Relaxed structures: GeSb2Se4

Films of GeSb2Se4 with (10-11) faces were cut to different thicknesses. Each has the bulk's composition, and bare surfaces. Indices refer to the conventional cell of the ordered crystal (R-3m). The in-plane lattice was held at the bulk's, and all atoms relaxed.

GeSb2Se4 (R-3m), relaxed in PBE (our DFT code):
{"group": "R-3m", "cell": {"a": 4.011, "c": 37.597}, "sites": [["Ge", "3a", 0, 0, 0], ["Sb", "6c", 0, 0, 0.1351], ["Se", "6c", 0, 0, 0.2934], ["Se", "6c", 0, 0, 0.4253]]}

The (10-11) surface of GeSb2Se4 (R-3m), 3.5 Å film, relaxed in PBE (our DFT code):
7
Lattice="12.7605 0.0459 0 -0.6435 3.9553 0 0 0 16.0066" pbc="T T F"
Se 7.797 3.298 6.647
Se 10.159 3.683 7.48
Sb 4.418 2.749 7.769
Ge 12.11 1.97 8.003
Sb 7.041 1.145 8.237
Se 1.3 0.211 8.527
Se 3.662 0.596 9.36

The (10-11) surface of GeSb2Se4 (R-3m), 3.5 Å film, relaxed in LDA (CP2K):
7
Lattice="12.5985 0.0786 0 -0.6247 3.8403 0 0 0 16.0066" pbc="T T F"
Se 7.703 3.224 6.649
Se 10.041 3.604 7.489
Sb 4.365 2.681 7.761
Ge 11.961 1.946 8.003
Sb 6.959 1.132 8.245
Se 1.283 0.209 8.517
Se 3.621 0.589 9.358

The (10-11) surface of GeSb2Se4 (R-3m), 10.6 Å film, relaxed in PBE (our DFT code):
21
Lattice="12.7605 0.0459 0 -0.6435 3.9553 0 0 0 23.0695" pbc="T T F"
Se 7.972 3.327 6.253
Se 0.424 0.069 6.976
Sb 7.083 1.152 7.443
Ge 12.084 1.966 8.337
Sb 4.211 2.715 8.433
Se 9.992 3.655 9.166
Se 3.135 0.51 9.533
Se 8.355 1.359 9.87
Se 0.576 2.124 10.458
Sb 6.126 3.027 10.725
Ge 11.459 3.894 11.535
Sb 4.674 0.76 12.345
Se 10.224 1.663 12.612
Se 2.445 2.428 13.2
Se 7.665 3.277 13.537
Se 0.809 0.132 13.904
Sb 6.589 1.072 14.636
Ge 11.476 1.867 14.733
Sb 3.717 2.635 15.627
Se 10.376 3.718 16.093
Se 2.829 0.46 16.817

The (10-11) surface of GeSb2Se4 (R-3m), 10.6 Å film, relaxed in LDA (CP2K):
21
Lattice="12.5985 0.0786 0 -0.6247 3.8403 0 0 0 23.0695" pbc="T T F"
Se 8.051 3.281 6.476
Se 0.621 0.101 7.159
Sb 7.057 1.148 7.585
Ge 12.015 1.955 8.428
Sb 4.198 2.654 8.502
Se 9.931 3.587 9.218
Se 3.087 0.502 9.63
Se 8.336 1.356 9.97
Se 0.604 2.069 10.548
Sb 6.103 2.964 10.795
Ge 11.323 3.813 11.535
Sb 4.57 0.743 12.274
Se 10.069 1.638 12.521
Se 2.337 2.351 13.099
Se 7.587 3.205 13.439
Se 0.742 0.121 13.851
Sb 6.475 1.053 14.568
Ge 11.257 1.831 14.641
Sb 3.616 2.559 15.484
Se 10.052 3.606 15.911
Se 2.623 0.427 16.593
